Relaxed structures: TiSnNbS6

The amount of Bi in TiSnNbS6 was varied, by putting it in place of one Sn atom in cells of 54 and 36 atoms. In each cell the atoms and the lattice relaxed.

TiSnNbS6 (Cm), relaxed in r2SCAN+D3(BJ):
{"group": "Cm", "cell": {"a": 13.106, "b": 3.484, "c": 8.461, "beta": 105.06}, "sites": [["Nb", "2a", 0.1735, 0.5, 0.3527], ["S", "2a", 0.0332, 0, 0.3132], ["S", "2a", 0.1446, 0.5, 0.0423], ["S", "2a", 0.1943, 0.5, 0.6417], ["S", "2a", 0.3077, 0, 0.363], ["S", "2a", 0.3539, 0, 0.9542], ["S", "2a", 0.4628, 0.5, 0.6801], ["Sn", "2a", 0.4995, 0.5, 0.9935], ["Ti", "2a", 0.3305, 0, 0.6592]]}

TiSnNbS6 (Cm), relaxed in rVV10:
{"group": "Cm", "cell": {"a": 13.112, "b": 3.537, "c": 8.535, "beta": 103.83}, "sites": [["Nb", "2a", 0.1734, 0.5, 0.3549], ["S", "2a", 0.0331, 0, 0.3172], ["S", "2a", 0.1485, 0.5, 0.0443], ["S", "2a", 0.1926, 0.5, 0.643], ["S", "2a", 0.3086, 0, 0.3618], ["S", "2a", 0.3502, 0, 0.9517], ["S", "2a", 0.4626, 0.5, 0.6754], ["Sn", "2a", 0.0001, 0, 0.9926], ["Ti", "2a", 0.3309, 0, 0.6593]]}

TiSnNbS6 (Cm), relaxed in HSE06+D3(BJ):
{"group": "Cm", "cell": {"a": 12.71, "b": 3.43, "c": 8.251, "beta": 103.88}, "sites": [["Nb", "2a", 0.1744, 0.5, 0.3531], ["S", "2a", 0.0307, 0, 0.3164], ["S", "2a", 0.1477, 0.5, 0.0396], ["S", "2a", 0.1907, 0.5, 0.6454], ["S", "2a", 0.3114, 0, 0.3597], ["S", "2a", 0.3504, 0, 0.9565], ["S", "2a", 0.4652, 0.5, 0.6766], ["Sn", "2a", 0.4996, 0.5, 0.9936], ["Ti", "2a", 0.3299, 0, 0.6591]]}

Bi substituting for Sn in TiSnNbS6 (Cm), 16.7% Bi, relaxed in r2SCAN+D3(BJ):
54
Lattice="0 10.4938 0 4.2579 -5.2469 8.2942 8.8837 5.2469 -8.0017" pbc="T T T"
Sn 8.88 8.764 -7.94
Sn 8.88 12.223 -7.94
S 8.629 8.742 -5.376
S 8.629 12.245 -5.376
S 8.676 5.247 -5.318
Ti 10.315 10.494 -5.166
S 3.376 5.247 -2.896
S 3.375 8.742 -2.897
S 3.375 12.245 -2.897
Nb 5.112 3.499 -2.78
S 9.948 3.535 -2.781
Nb 5.112 6.995 -2.78
S 9.948 6.959 -2.781
Nb 5.105 10.494 -2.779
S 9.909 10.494 -2.732
Nb 11.626 8.749 -2.568
Nb 11.626 12.239 -2.568
S 6.849 1.748 -2.42
S 6.853 5.247 -2.428
S 6.849 8.746 -2.42
S 4.786 3.504 -0.243
S 4.786 6.99 -0.243
S 4.776 10.494 -0.242
S 11.265 1.851 -0.138
S 11.343 5.247 -0.101
S 11.265 8.643 -0.138
Bi 0.049 0 0.023
Sn 6.566 1.749 0.198
Sn 6.573 5.247 0.194
Sn 6.566 8.745 0.198
S 1.811 5.247 0.423
S 1.907 1.862 0.45
S 1.907 8.632 0.45
S 8.38 0 0.563
S 8.379 3.499 0.561
S 8.379 6.995 0.561
Ti 1.447 -1.765 2.802
S 6.327 1.749 2.765
Ti 1.447 1.765 2.802
S 6.327 5.247 2.763
S 6.327 8.745 2.765
S 3.186 0 2.995
Ti 8.004 0 2.978
S 3.155 3.513 3.041
Ti 8.005 3.499 2.974
S 3.155 6.98 3.041
Ti 8.005 6.995 2.974
S 9.749 -1.75 3.151
S 9.749 1.75 3.151
S 9.748 5.247 3.154
Nb 2.86 0 5.357
S 4.494 5.247 5.598
S 4.543 -1.761 5.735
S 4.543 1.761 5.735

Bi substituting for Sn in TiSnNbS6 (Cm), 16.7% Bi, relaxed in rVV10:
54
Lattice="0 10.6486 0 4.3349 -5.3243 8.459 8.8077 5.3243 -8.0391" pbc="T T T"
Sn 8.787 8.897 -7.959
Sn 8.787 12.4 -7.959
S 8.612 5.324 -5.3
S 8.571 8.872 -5.335
S 8.571 12.425 -5.335
Ti 10.28 10.649 -5.154
S 3.337 5.324 -2.901
S 3.331 8.868 -2.9
S 3.331 12.429 -2.9
Nb 5.097 3.548 -2.795
Nb 5.097 7.1 -2.795
Nb 5.079 10.649 -2.789
S 9.907 3.586 -2.724
S 9.907 7.062 -2.724
S 9.862 10.649 -2.672
Nb 11.594 8.878 -2.5
Nb 11.594 12.42 -2.5
S 6.834 1.772 -2.426
S 6.843 5.324 -2.441
S 6.834 8.877 -2.426
S 4.741 3.561 -0.222
S 4.741 7.087 -0.222
S 4.722 10.649 -0.219
Bi 0.06 0 0.017
S 11.217 1.866 -0.049
S 11.285 5.324 -0.013
S 11.217 8.783 -0.049
Sn 6.553 1.774 0.273
Sn 6.57 5.324 0.261
Sn 6.553 8.874 0.273
S 1.954 1.888 0.489
S 1.858 5.324 0.469
S 1.954 8.76 0.489
S 8.426 0 0.676
S 8.427 3.549 0.673
S 8.427 7.099 0.673
Ti 1.466 -1.793 2.853
Ti 1.466 1.793 2.853
S 6.343 1.775 2.908
S 6.343 5.324 2.901
S 6.343 8.873 2.908
S 3.235 0 3.059
Ti 8.024 0 3.097
S 3.205 3.562 3.113
Ti 8.025 3.553 3.092
S 3.205 7.086 3.113
Ti 8.025 7.095 3.092
S 9.804 -1.777 3.279
S 9.804 1.777 3.279
S 9.801 5.324 3.286
Nb 2.932 0 5.445
S 4.562 5.324 5.699
S 4.603 -1.784 5.834
S 4.603 1.784 5.834

Bi substituting for Sn in TiSnNbS6 (Cm), 16.7% Bi, relaxed in HSE06+D3(BJ):
54
Lattice="0 10.3265 0 4.2047 -5.1633 8.1757 8.537 5.1633 -7.7663" pbc="T T T"
Sn 8.535 8.621 -7.705
Sn 8.535 12.032 -7.705
S 8.276 8.604 -5.167
S 8.276 12.049 -5.167
S 8.319 5.163 -5.118
Ti 9.961 10.327 -4.969
S 3.188 5.163 -2.783
S 3.184 8.602 -2.785
S 3.184 12.051 -2.785
Nb 4.916 3.441 -2.678
Nb 4.916 6.886 -2.678
Nb 4.911 10.327 -2.676
S 9.556 3.474 -2.613
S 9.556 6.852 -2.613
S 9.529 10.327 -2.562
Nb 11.243 8.609 -2.415
Nb 11.243 12.044 -2.415
S 6.656 1.719 -2.332
S 6.661 5.163 -2.347
S 6.656 8.607 -2.332
S 4.597 3.451 -0.174
S 4.597 6.875 -0.174
S 4.582 10.327 -0.172
Bi 0.059 0 0.013
S 10.875 1.817 -0.011
S 10.949 5.163 0.029
S 10.875 8.509 -0.011
Sn 6.384 5.163 0.242
Sn 6.369 1.72 0.256
Sn 6.369 8.606 0.256
S 1.907 1.831 0.44
S 1.807 5.163 0.413
S 1.907 8.495 0.44
S 8.179 0 0.616
S 8.18 3.442 0.611
S 8.18 6.885 0.611
Ti 1.434 -1.733 2.765
Ti 1.434 1.733 2.765
S 6.119 1.722 2.797
S 6.12 5.163 2.79
S 6.119 8.605 2.797
S 3.163 0 2.947
Ti 7.795 0 3
Ti 7.794 3.445 2.995
S 3.137 3.454 2.982
S 3.137 6.873 2.982
Ti 7.794 6.882 2.995
S 9.529 -1.723 3.156
S 9.529 1.723 3.156
S 9.527 5.163 3.159
Nb 2.8 0 5.289
S 4.452 5.163 5.5
S 4.496 -1.73 5.646
S 4.496 1.73 5.646

Bi substituting for Sn in TiSnNbS6 (Cm), 25% Bi, relaxed in r2SCAN+D3(BJ):
36
Lattice="6.5895 -5.2653 0.1586 -2.3053 3.5065 8.149 -6.5861 -8.7727 -0.1538" pbc="T T T"
Bi -6.541 -8.774 -0.102
Sn 0.021 -3.556 0.044
Sn 0.012 -10.488 0.052
Sn -0.002 -7.018 0.051
S -4.683 -6.9 0.296
S 1.814 -8.748 0.417
S 1.819 -5.29 0.409
S 1.911 -1.863 0.467
S -0.237 -10.529 2.603
S -0.253 -7.026 2.62
S -0.235 -3.511 2.605
Ti -5.11 -7.038 2.651
S -0.194 -0.002 2.727
Ti 1.404 -8.762 2.84
Ti 1.478 -1.761 2.808
S -3.424 -8.768 2.86
Ti 1.435 -5.26 2.855
S -3.388 -5.236 2.877
S 3.175 -7.021 3.005
S 3.165 -3.556 3.069
S -5.517 -6.99 5.072
S -5.51 -3.494 5.104
Nb -3.827 -5.27 5.196
S 1.06 -5.306 5.228
Nb -3.704 -1.77 5.218
Nb -3.726 -8.77 5.315
S 1.059 -1.741 5.273
S -2.066 -10.54 5.454
Nb 2.704 -3.489 5.463
S -2.031 -7.008 5.58
S -2.026 -3.515 5.572
S -2.044 0.005 5.587
S -4.179 -8.679 7.704
S -4.093 -5.252 7.755
S -4.092 -1.774 7.762
S 2.413 -3.634 7.879

Bi substituting for Sn in TiSnNbS6 (Cm), 25% Bi, relaxed in rVV10:
36
Lattice="6.6669 -5.4069 0.2533 -2.2337 3.5817 8.2777 -6.5927 -8.9196 -0.2338" pbc="T T T"
Sn 0.073 -3.585 0.043
Sn 0.028 -10.676 0.06
Bi 0.008 0.015 0.116
Sn -0.015 -7.148 0.16
S -4.647 -6.992 0.232
S 1.889 -8.91 0.495
S 1.93 -5.414 0.469
S 2.04 -1.835 0.536
Ti -5.134 -7.074 2.539
S -0.152 -10.742 2.68
S -0.149 -3.561 2.695
S -0.18 -7.166 2.758
Ti 1.502 -5.31 2.814
Ti 1.628 -1.8 2.843
S -0.134 -0.01 2.812
S -3.348 -8.879 2.897
Ti 1.56 -8.877 2.946
S -3.364 -5.346 2.918
S 3.266 -7.171 3.141
S 3.244 -3.658 3.196
S -5.535 -7.127 5.119
S -5.453 -3.525 5.15
Nb -3.524 -9.143 5.337
Nb -3.89 -5.528 5.268
S 1.083 -5.447 5.361
Nb -3.539 -1.954 5.352
S 1.199 -1.767 5.398
S -1.873 -10.717 5.529
S -2.002 -7.075 5.62
S -1.89 -3.533 5.608
S -2.035 0.072 5.591
Nb 2.69 -3.817 5.657
S -4.062 -8.87 7.769
S -4.061 -5.327 7.821
S -4.054 -1.812 7.811
S 2.462 -3.698 8.04

Bi substituting for Sn in TiSnNbS6 (Cm), 25% Bi, relaxed in HSE06+D3(BJ):
36
Lattice="6.4434 -5.1911 0.2082 -2.1857 3.4608 7.9702 -6.419 -8.623 -0.2151" pbc="T T T"
Bi -6.397 -8.624 -0.173
Sn 0.031 -10.327 0.064
Sn -0.014 -6.886 0.13
S -4.515 -6.77 0.243
S 1.818 -8.594 0.417
S 1.79 -5.214 0.36
S 1.896 -1.824 0.427
Ti -4.941 -6.932 2.539
S -0.244 -3.447 2.503
S -0.242 -10.37 2.597
S -0.252 -6.924 2.628
S -3.292 -8.625 2.732
S -0.231 0.01 2.692
Ti 1.392 -8.686 2.791
S -3.245 -5.17 2.759
Ti 1.42 -1.682 2.754
S 3.149 -6.893 2.939
Ti 1.392 -5.129 2.927
S 3.134 -3.455 3
S -5.468 -6.869 4.938
S -5.331 -3.466 4.988
Nb -3.637 -5.373 5.076
Nb -3.473 -1.987 5.052
Nb -3.648 -8.468 5.186
S 1.159 -5.234 5.159
S 0.974 -1.692 5.182
S -1.883 -10.31 5.28
S -1.811 -6.908 5.441
S -1.795 -3.516 5.422
Nb 2.75 -3.184 5.354
S -1.978 0.014 5.393
S -4.062 -8.522 7.547
S -3.93 -5.156 7.595
S -3.949 -1.731 7.579
S 2.411 -3.555 7.746
Sn -2.128 -0.037 7.89
